Computed properties of CsPS2 (R-3m)

CsPS2 was derived from CsBiS2 (R-3m) by replacing Bi by P.

How was it computed?
VASP relaxed the cell in HSE06, with PBE PAW potentials (P, S, Cs_sv), a 450 eV cutoff, Gaussian smearing of 0.02 eV, 25% exact exchange screened at 0.2 1/Å, and energies, forces and stresses corrected to twice the k-points along each axis by r2SCAN's change. A copy was also relaxed with r2SCAN (VASP) and the machine-learned potential MACE-MPA-0.

Computing times, on virtual CPUs of a shared Intel Xeon server
Method | k-points | One run
HSE06 (VASP) | 6×6×6 | not given
r2SCAN (VASP) | 9×9×9 | not given
rSCAN (GPAW) | 9×9×9 | 10 min on 2 CPUs
TASK (GPAW) | 9×9×9 | 5.5 min on 2 CPUs
DD-RSH-CAM (VASP) | 5×5×5 | not given
MACE-MPA-0 | n/a | under 1 s on 1 CPU
One run is the wall time to compute the 4-atom cell from scratch, at fixed geometry with those k-points, plus any analysis of its bands, orbitals and charges, which differs between methods. One run of DD-RSH-CAM (VASP) leaves out the run for its permittivity. Semilocal runs correct the energies, forces and stresses of HSE06 (VASP) for a coarse k-mesh, and a single run's time leaves them out.

A machine-learned potential finds that this structure, once disturbed, distorts and gains at least 380 meV per atom. The formation energy's elemental references include orthorhombic P and the S8 molecule.

Where are the atoms?
The crystal is trigonal (R-3m). Its primitive cell in JSON:
{"lattice_angstrom": [[-3.7258, 0.0, 0.0], [1.8629, -3.2266, 0.0], [1.8629, 1.0755, 7.8603]], "species": ["S", "S", "Cs", "P"], "fractional": [[0.443, 0.2215, 0.6644], [0.557, 0.7785, 0.3356], [0.0, 0.0, 0.0], [0.0, 0.5, 0.5]]}

What is known of its stability?
At 0 K, PBEsol in the program VASP finds it unstable, with imaginary vibration at the zone centre (down to 130i cm⁻¹).

What does the calculation predict?
Property | HSE06 | r2SCAN | MACE-MPA-0
Band gap (eV) | 1.06 | 0.73 | n/a
Formation energy (eV/atom) | −0.225 | −0.359 | −0.246
Volume per atom (Å³) | 23.62 | 24.15 | 25.09
Bulk modulus (GPa) | n/a | n/a | 37

In HSE06 the gap is indirect; the conduction edge is mainly P p and S s. Local-orbital vdW-DF-C09 in the program SIESTA disagrees on the formation energy, giving −0.670 eV/atom. All-electron LDA in the program FLEUR disagrees on the band gap, giving 0.45 eV.